Relaxed structures: ZnSe

In ZnSe, one Zn atom in 18 was replaced by Mg or Sb. All runs used one cell of 36 atoms, in which the atoms and the lattice relaxed.

Mg substituting for Zn in ZnSe (P63mc), 1 in 18, relaxed in PBE (VASP):
{"group": "R3m", "cell": {"a": 12.185, "c": 20.0}, "sites": [["Mg", "3a", 0, 0, 0.7225], ["Se", "3a", 0, 0, 0.2636], ["Se", "3a", 0, 0, 0.5936], ["Se", "3a", 0, 0, 0.9302], ["Se", "9b", 0.2188, 0.4376, 0.4321], ["Se", "9b", 0.2222, 0.4444, 0.7637], ["Se", "9b", 0.2222, 0.4444, 0.0967], ["Se", "18c", 0.0003, 0.334, 0.9307], ["Zn", "3a", 0, 0, 0.0552], ["Zn", "3a", 0, 0, 0.3884], ["Zn", "9b", 0.2215, 0.4431, 0.5563], ["Zn", "9b", 0.2218, 0.4436, 0.2211], ["Zn", "9b", 0.2222, 0.4444, 0.8884], ["Zn", "18c", 0.0013, 0.3336, 0.0553]]}
